Relaxed structures: Al3NPAs

Biaxial strain was applied to Al3NPAs in the (0001) plane. Positive strain is tensile. Indices refer to the conventional cell of the ordered crystal (P3m1). The atoms and the rest of the lattice relaxed, so that the only stress is the imposed one.

Al3NPAs (P3m1), -0.8% biaxial strain in the (0001) plane, relaxed in PBEsol (VASP):
{"group": "P3m1", "cell": {"a": 3.628, "c": 9.154}, "sites": [["Al", "1a", 0, 0, 0.9706], ["Al", "1b", "1/3", "2/3", 0.7118], ["Al", "1c", "2/3", "1/3", 0.3281], ["As", "1c", "2/3", "1/3", 0.5938], ["N", "1b", "1/3", "2/3", 0.9182], ["P", "1a", 0, 0, 0.2276]]}

Al3NPAs (P3m1), -1.6% biaxial strain in the (0001) plane, relaxed in PBEsol (VASP):
{"group": "P3m1", "cell": {"a": 3.599, "c": 9.197}, "sites": [["Al", "1a", 0, 0, 0.9709], ["Al", "1b", "1/3", "2/3", 0.713], ["Al", "1c", "2/3", "1/3", 0.3284], ["As", "1c", "2/3", "1/3", 0.5928], ["N", "1b", "1/3", "2/3", 0.9184], ["P", "1a", 0, 0, 0.2265]]}

Al3NPAs (P3m1), -2.4% biaxial strain in the (0001) plane, relaxed in PBEsol (VASP):
{"group": "P3m1", "cell": {"a": 3.569, "c": 9.232}, "sites": [["Al", "1a", 0, 0, 0.9712], ["Al", "1b", "1/3", "2/3", 0.7136], ["Al", "1c", "2/3", "1/3", 0.3291], ["As", "1c", "2/3", "1/3", 0.5922], ["N", "1b", "1/3", "2/3", 0.9183], ["P", "1a", 0, 0, 0.2257]]}

Al3NPAs (P3m1), -2.4% biaxial strain in the (0001) plane, other dimensions held, relaxed in PBEsol (VASP):
{"group": "P3m1", "cell": {"a": 3.569, "c": 9.098}, "sites": [["Al", "1a", 0, 0, 0.9705], ["Al", "1b", "1/3", "2/3", 0.7132], ["Al", "1c", "2/3", "1/3", 0.3284], ["As", "1c", "2/3", "1/3", 0.5924], ["N", "1b", "1/3", "2/3", 0.9195], ["P", "1a", 0, 0, 0.2261]]}
